Relaxed structures: Sn4S5Se3

In Sn4S5Se3, a fraction x of the Se atoms was replaced by Te. Every composition used one cell of 12 atoms with 3 of these sites, and the atoms and the lattice relaxed.

Sn4S5Se3 (R3m), relaxed in PBE (our DFT code):
{"group": "R3m", "cell": {"a": 7.571, "c": 18.752}, "sites": [["S", "3a", 0, 0, 0.3812], ["S", "3a", 0, 0, 0.8679], ["S", "9b", 0.0142, 0.5071, 0.3761], ["Se", "9b", 0.0077, 0.5038, 0.8751], ["Sn", "3a", 0, 0, 0.6265], ["Sn", "9b", 0.1686, 0.3372, 0.457]]}

Sn4S5TeSe2 (Cm), relaxed in PBE (our DFT code):
{"group": "Cm", "cell": {"a": 13.146, "b": 7.694, "c": 7.656, "beta": 124.02}, "sites": [["S", "2a", 0.3667, 0.5, 0.5972], ["S", "2a", 0.3693, 0.5, 0.1266], ["S", "2a", 0.3853, 0, 0.148], ["S", "4b", 0.1329, 0.2633, 0.1294], ["Se", "4b", 0.1253, 0.2479, 0.6202], ["Sn", "2a", 0.1268, 0.5, 0.3694], ["Sn", "2a", 0.1295, 0.5, 0.8826], ["Sn", "4b", 0.3723, 0.2548, 0.3682], ["Te", "2a", 0.3613, 0, 0.6404]]}

Sn4S5TeSe2 (Cm), relaxed in LDA (VASP):
{"group": "Cm", "cell": {"a": 12.802, "b": 7.46, "c": 7.434, "beta": 124.04}, "sites": [["S", "2a", 0.3689, 0.5, 0.6058], ["S", "2a", 0.3716, 0.5, 0.1234], ["S", "2a", 0.3822, 0, 0.139], ["S", "4b", 0.1306, 0.257, 0.1267], ["Se", "4b", 0.1272, 0.2406, 0.621], ["Sn", "2a", 0.1264, 0.5, 0.3682], ["Sn", "2a", 0.1302, 0.5, 0.881], ["Sn", "4b", 0.3723, 0.2539, 0.3688], ["Te", "2a", 0.3604, 0, 0.6496]]}

Sn4S5Te2Se (Cm), relaxed in PBE (our DFT code):
{"group": "Cm", "cell": {"a": 13.616, "b": 7.46, "c": 8.013, "beta": 125.65}, "sites": [["S", "2a", 0.3631, 0.5, 0.5894], ["S", "2a", 0.3636, 0.5, 0.1316], ["S", "2a", 0.3793, 0, 0.1516], ["S", "4b", 0.1298, 0.2565, 0.1289], ["Se", "2a", 0.3707, 0, 0.6135], ["Sn", "2a", 0.1255, 0.5, 0.8927], ["Sn", "2a", 0.1256, 0.5, 0.3582], ["Sn", "4b", 0.3695, 0.2543, 0.3666], ["Te", "4b", 0.1368, 0.214, 0.6359]]}
